Relaxed structures: BaTe

In BaTe, one Te atom in 16 was replaced by S, Sb or Bi. All runs used one cell of 32 atoms, in which the atoms and the lattice relaxed.

S substituting for Te in BaTe (Fm-3m), 1 in 16, relaxed in r2SCAN:
{"group": "Im-3m", "cell": {"a": 14.053}, "sites": [["Ba", "8c", 0.25, 0.25, 0.25], ["Ba", "12d", 0, 0.25, 0.5], ["Ba", "12e", 0, 0, 0.2399], ["S", "2a", 0, 0, 0], ["Te", "6b", 0, 0, 0.5], ["Te", "24h", 0, 0.2491, 0.2491]]}

S substituting for Te in BaTe (Fm-3m), 1 in 16, relaxed in PBEsol:
{"group": "Im-3m", "cell": {"a": 13.813}, "sites": [["Ba", "8c", 0.25, 0.25, 0.25], ["Ba", "12d", 0, 0.25, 0.5], ["Ba", "12e", 0, 0, 0.2398], ["S", "2a", 0, 0, 0], ["Te", "6b", 0, 0, 0.5], ["Te", "24h", 0, 0.2492, 0.2492]]}

Sb substituting for Te in BaTe (Fm-3m), 1 in 16, spin-polarized, relaxed in r2SCAN:
{"group": "Im-3m", "cell": {"a": 14.133}, "sites": [["Ba", "8c", 0.25, 0.25, 0.25], ["Ba", "12d", 0, 0.25, 0.5], ["Ba", "12e", 0, 0, 0.251], ["Sb", "2a", 0, 0, 0], ["Te", "6b", 0, 0, 0.5], ["Te", "24h", 0, 0.2503, 0.2503]]}

Sb substituting for Te in BaTe (Fm-3m), 1 in 16, spin-polarized, relaxed in PBEsol:
{"group": "Im-3m", "cell": {"a": 13.887}, "sites": [["Ba", "8c", 0.25, 0.25, 0.25], ["Ba", "12d", 0, 0.25, 0.5], ["Ba", "12e", 0, 0, 0.2508], ["Sb", "2a", 0, 0, 0], ["Te", "6b", 0, 0, 0.5], ["Te", "24h", 0, 0.2502, 0.2502]]}

Bi substituting for Te in BaTe (Fm-3m), 1 in 16, spin-polarized, relaxed in r2SCAN:
{"group": "Im-3m", "cell": {"a": 14.145}, "sites": [["Ba", "8c", 0.25, 0.25, 0.25], ["Ba", "12d", 0, 0.25, 0.5], ["Ba", "12e", 0, 0, 0.2527], ["Bi", "2a", 0, 0, 0], ["Te", "6b", 0, 0, 0.5], ["Te", "24h", 0, 0.2504, 0.2504]]}

Bi substituting for Te in BaTe (Fm-3m), 1 in 16, spin-polarized, relaxed in PBEsol:
{"group": "Im-3m", "cell": {"a": 13.899}, "sites": [["Ba", "8c", 0.25, 0.25, 0.25], ["Ba", "12d", 0, 0.25, 0.5], ["Ba", "12e", 0, 0, 0.2526], ["Bi", "2a", 0, 0, 0], ["Te", "6b", 0, 0, 0.5], ["Te", "24h", 0, 0.2503, 0.2503]]}
